Relaxed structures: Ba2CoSe2O6Cl2

A uniaxial stress strained Ba2CoSe2O6Cl2 along [010]. Positive strain is tensile. The atoms and the rest of the lattice relaxed, so that the only stress is the imposed one.

Ba2CoSe2O6Cl2 (Pnnm), spin-polarized, relaxed in PBEsol (VASP):
{"group": "Pnnm", "cell": {"a": 6.768, "b": 12.501, "c": 5.343}, "sites": [["Ba", "4g", 0.1983, 0.7685, 0.5], ["Cl", "4g", 0.1823, 0.3992, 0.5], ["Co", "2a", 0, 0, 0], ["O", "4g", 0.0837, 0.6734, 0], ["O", "8h", 0.0992, 0.1078, 0.2563], ["Se", "4g", 0.2443, 0.5694, 0]]}

Ba2CoSe2O6Cl2 (Pnnm), -0.5% uniaxial strain along [010], spin-polarized, relaxed in PBEsol (VASP):
{"group": "Pnnm", "cell": {"a": 6.783, "b": 12.44, "c": 5.348}, "sites": [["Ba", "4g", 0.1986, 0.7686, 0.5], ["Cl", "4g", 0.1826, 0.3992, 0.5], ["Co", "2a", 0, 0, 0], ["O", "4g", 0.0833, 0.6724, 0], ["O", "8h", 0.0989, 0.1081, 0.2566], ["Se", "4g", 0.2454, 0.5688, 0]]}

Ba2CoSe2O6Cl2 (Pnnm), -1% uniaxial strain along [010], spin-polarized, relaxed in PBEsol (VASP):
{"group": "Pnnm", "cell": {"a": 6.799, "b": 12.377, "c": 5.354}, "sites": [["Ba", "4g", 0.1988, 0.7686, 0.5], ["Cl", "4g", 0.183, 0.3993, 0.5], ["Co", "2a", 0, 0, 0], ["O", "4g", 0.0829, 0.6714, 0], ["O", "8h", 0.0987, 0.1083, 0.2568], ["Se", "4g", 0.2464, 0.5682, 0]]}

Ba2CoSe2O6Cl2 (Pnnm), -1.5% uniaxial strain along [010], spin-polarized, relaxed in PBEsol (VASP):
{"group": "Pnnm", "cell": {"a": 6.814, "b": 12.315, "c": 5.361}, "sites": [["Ba", "4g", 0.1987, 0.7686, 0.5], ["Cl", "4g", 0.1839, 0.3991, 0.5], ["Co", "2a", 0, 0, 0], ["O", "4g", 0.0822, 0.6702, 0], ["O", "8h", 0.0987, 0.1086, 0.2572], ["Se", "4g", 0.2472, 0.5676, 0]]}

Ba2CoSe2O6Cl2 (Pnnm), -1.5% uniaxial strain along [010], other dimensions held, spin-polarized, relaxed in PBEsol (VASP):
{"group": "Pnnm", "cell": {"a": 6.767, "b": 12.315, "c": 5.342}, "sites": [["Ba", "4g", 0.1966, 0.7685, 0.5], ["Cl", "4g", 0.1825, 0.3992, 0.5], ["Co", "2a", 0, 0, 0], ["O", "4g", 0.0808, 0.6716, 0], ["O", "8h", 0.0998, 0.1082, 0.2568], ["Se", "4g", 0.2444, 0.5678, 0]]}
